Sc2Bi2As3Cl3 (C2/m)

Sc2Bi2As3Cl3 was derived from Sc2Bi2As3I3 (C2/m; itself made from Bi2Se3 by substitution) by replacing I by Cl.

How was it computed?
Structure relaxed by PBE+D3(BJ) in the program VASP.

Computing times, on virtual CPUs of a shared server
Method | k-points | One run
PBE+D3(BJ) (VASP) | 8×5×8 | 2.8 min on 6 CPUs
One run is the wall time to compute the 10-atom cell from scratch, at fixed geometry with those k-points, plus any analysis of its bands, orbitals and charges, which differs between methods.

The density of states is a broadened average over interpolated bands, and can be 20% or more from the value at the Fermi level itself.

Where are the atoms?
The crystal is monoclinic (C2/m). Its primitive cell in POSCAR format:
Sc2Bi2As3Cl3
1.0
0 3.8569 0
-0.3957 0 7.2299
9.436 -1.9285 0.5487
Sc As Cl Bi
2 3 3 2
Direct
0.9206 0.3185 0.8412
0.0794 0.6815 0.1588
0.1912 0.449 0.3824
0.5 0.5 0
0.8088 0.551 0.6176
0 0 0
0.3533 0.1682 0.7067
0.6467 0.8318 0.2933
0.62 0.2601 0.24
0.38 0.7399 0.76

What does the calculation predict?
Formation energy (eV/atom): PBE+D3(BJ) gives −0.979
Volume per atom (Å³): PBE+D3(BJ) gives 26.40
Density of states at E_F (states/eV per atom): PBE+D3(BJ) gives 0.14

It has no band gap in PBE+D3(BJ), and the states at the Fermi level are mainly Bi p and Sc d.